Crystal record: Sb2B3N5 (Fmm2)

This crystal was modelled from Al2B3N5 (Fmm2; itself made from BN by substitution) by replacing Al by Sb.

rev-vdW-DF2: plane-wave DFT (VASP), gave the structure

Computing times, on virtual CPUs of a shared server
Method | k-points | One run
rev-vdW-DF2 (VASP) | 8×8×8 | 4.9 min on 1 CPU
r2SCAN+rVV10 (VASP) | 8×8×8 | 6.4 min on 2 CPUs
One run is the wall time to compute the 10-atom cell from scratch, at fixed geometry with those k-points, plus any analysis of its bands, orbitals and charges, which differs between methods.

A machine-learned potential finds that this structure, once disturbed, distorts and gains at least 414 meV per atom. The density of states is a broadened average over interpolated bands, and can be 20% or more from the value at the Fermi level itself.

The crystal is orthorhombic, Fmm2 (No. 42), with a = 6.499 Å, b = 14.432 Å, c = 5.239 Å. Its sites are B 4a (0, 0, 0.154), 8c (0, 0.1955, 0.219); N 8c (0, 0.0933, 0.277), 4a (0, 0, 0.881), 8c (0, 0.2581, 0.467); Sb 8c (0, 0.3780, 0.186).

Formation energy (eV/atom): rev-vdW-DF2 gives −0.028
Volume per atom (Å³): rev-vdW-DF2 gives 12.28
Density of states at E_F (states/eV per atom): rev-vdW-DF2 gives 0.28

It has no band gap in rev-vdW-DF2, and the states at the Fermi level are mainly N p and Sb p.